ZnVPO6 (Cm)

This crystal was built from ZnV2O6 (C2/m) by replacing 50% of the V by Ta in an ordered pattern, then replacing Ta by P.

Method
HSE06: hybrid DFT (VASP), gave the structure
r2SCAN: meta-GGA DFT (VASP), relaxed for itself

Computing times, on virtual CPUs of a shared Intel Xeon server
Method | k-points | One run
HSE06 (VASP) | 4×4×3 | not given
r2SCAN (VASP) | 7×7×4 | not given
MS2 (GPAW) | 7×7×4 | 19 min on 2 CPUs
r2SCAN-L (VASP) | 7×7×4 | not given
M06-SX (VASP) | 4×4×2 | not given
RPA@r2SCAN (VASP) | n/a | not given
HSE06+BSE (VASP) | 8×8×5 | not given
One run is the wall time to compute the 9-atom cell from scratch, at fixed geometry with those k-points, plus any analysis of its bands, orbitals and charges, which differs between methods. Semilocal runs correct the energies, forces and stresses of HSE06 (VASP) for a coarse k-mesh, and a single run's time leaves them out. The time of a method with +BSE in its name includes its semilocal bands and screening, but not the run whose gap it borrows. The RPA's time for a cell covers about twenty starts of its program, on the primitive cell and several k-meshes, which count as one run.

The cell's proportions changed by 26% as it relaxed. A machine-learned potential finds that this structure, once disturbed, distorts and gains at least 118 meV per atom. The formation energy's elemental references include orthorhombic P. The HSE06 k-mesh is coarse, which can put its gap about 0.05 eV off.

Properties
Band gap (eV): HSE06 gives 4.00, r2SCAN gives 2.46
Formation energy (eV/atom): HSE06 gives −2.112, r2SCAN gives −2.193
Volume per atom (Å³): HSE06 gives 12.01, r2SCAN gives 11.55

In HSE06 the gap is indirect; the valence edge is mainly O p. Excitons were added by the Bethe-Salpeter equation (HSE06+BSE, in VASP), on r2SCAN bands moved rigidly to the gap of HSE06. In tests, such excitons' binding energies lay 10 to 90% above those of published calculations. The ions are held still. In a polar crystal their screening weakens the real binding, at times severalfold if it is well under 1 eV. HSE06's gap is often 1 to 3 eV too narrow in a wide-gap crystal, and about 1 eV in a thin film, which puts the excitons too low by as much, and an index up to 15% too high. In HSE06+BSE, the lowest direct exciton's binding energy is 1.56 eV and the lowest bright exciton's energy is 3.16 eV. The binding energy counts from the smallest direct gap, and that exciton is dark or weak.

Stability
At 0 K, PBEsol in the program Quantum ESPRESSO finds it unstable, with imaginary vibration at the zone centre (down to 237i cm⁻¹). The RPA's numerical error is about 5 meV per atom in a crystal with a clear gap and 15 in one without, or at times three times that, so it doesn't resolve smaller differences. In RPA@r2SCAN (VASP), at the HSE06 geometry, this crystal's formation energy from the elements is −2.081 eV/atom.

Structure
The crystal is monoclinic (Cm). Its primitive cell in JSON:
{"lattice_angstrom": [[4.8016, -1.7737, 0.6005], [4.8016, 1.7737, 0.6005], [-1.7973, 0.0, 6.1227]], "species": ["O", "O", "O", "O", "O", "O", "P", "V", "Zn"], "fractional": [[0.0951, 0.0951, 0.7391], [0.9123, 0.9123, 0.2338], [0.2566, 0.2566, 0.435], [0.7512, 0.7512, 0.6318], [0.3692, 0.3692, 0.8565], [0.6348, 0.6348, 0.1358], [0.239, 0.239, 0.6858], [0.7653, 0.7653, 0.3283], [0.9765, 0.9765, 0.9538]]}